YIn2Ga2As5 (Immm)

YIn2Ga2As5 was modelled from ScIn2Ga2N5 (Immm; itself made from InN by substitution) by replacing Sc by Y, then replacing N by As.

Method
r2SCAN: meta-GGA DFT (VASP), gave the structure
PBEsol: plane-wave DFT (VASP), relaxed for itself
MACE-MPA-0: machine-learned potential, relaxed for itself

Computing times, on virtual CPUs of a shared Intel Xeon server
Method | k-points | One run
r2SCAN (VASP) | 9×9×9 | 3 min on 16 CPUs
PBEsol (VASP) | 9×9×9 | 2.8 min on 8 CPUs
HSE06 (VASP) | 5×5×5 | 69 min on 16 CPUs
MACE-MPA-0 | n/a | under 1 s on 1 CPU
One run is the wall time to compute the 10-atom cell from scratch, at fixed geometry with those k-points, plus any analysis of its bands, orbitals and charges, which differs between methods.

A machine-learned potential finds that this structure, once disturbed, distorts and gains at least 61 meV per atom. The density of states is a broadened average over interpolated bands, and can be 20% or more from the value at the Fermi level itself.

Structure
The crystal is orthorhombic (Immm). Its primitive cell in fractional coordinates:
a, b, c = 3.901, 5.689, 10.465 Å; α, β, γ = 105.77°, 100.74°, 90°
As 0 0.5 0
As 0.3889 0.8889 0.7777
As 0.7934 0.2934 0.5868
As 0.2066 0.7066 0.4132
As 0.6111 0.1111 0.2223
Y 0 0 0
Ga 0.7986 0.7986 0.5972
Ga 0.2014 0.2014 0.4028
In 0.3971 0.3971 0.7942
In 0.6029 0.6029 0.2058

Properties
Property | Method and value
Formation energy (eV/atom) | r2SCAN gives −0.348, PBEsol gives −0.260, MACE-MPA-0 gives −0.253
Volume per atom (Å³) | r2SCAN gives 21.93, PBEsol gives 21.52, MACE-MPA-0 gives 22.20
Density of states at E_F (states/eV per atom) | r2SCAN gives 0.49, PBEsol gives 0.52

It has no band gap in r2SCAN, and the states at the Fermi level are mainly As p. The tight-binding model GFN1-xTB has no result, as it failed a test of convergence.

Stability
At 0 K, MACE-MPA-0 finds it unstable, with imaginary vibration at the zone centre (down to 84i cm⁻¹).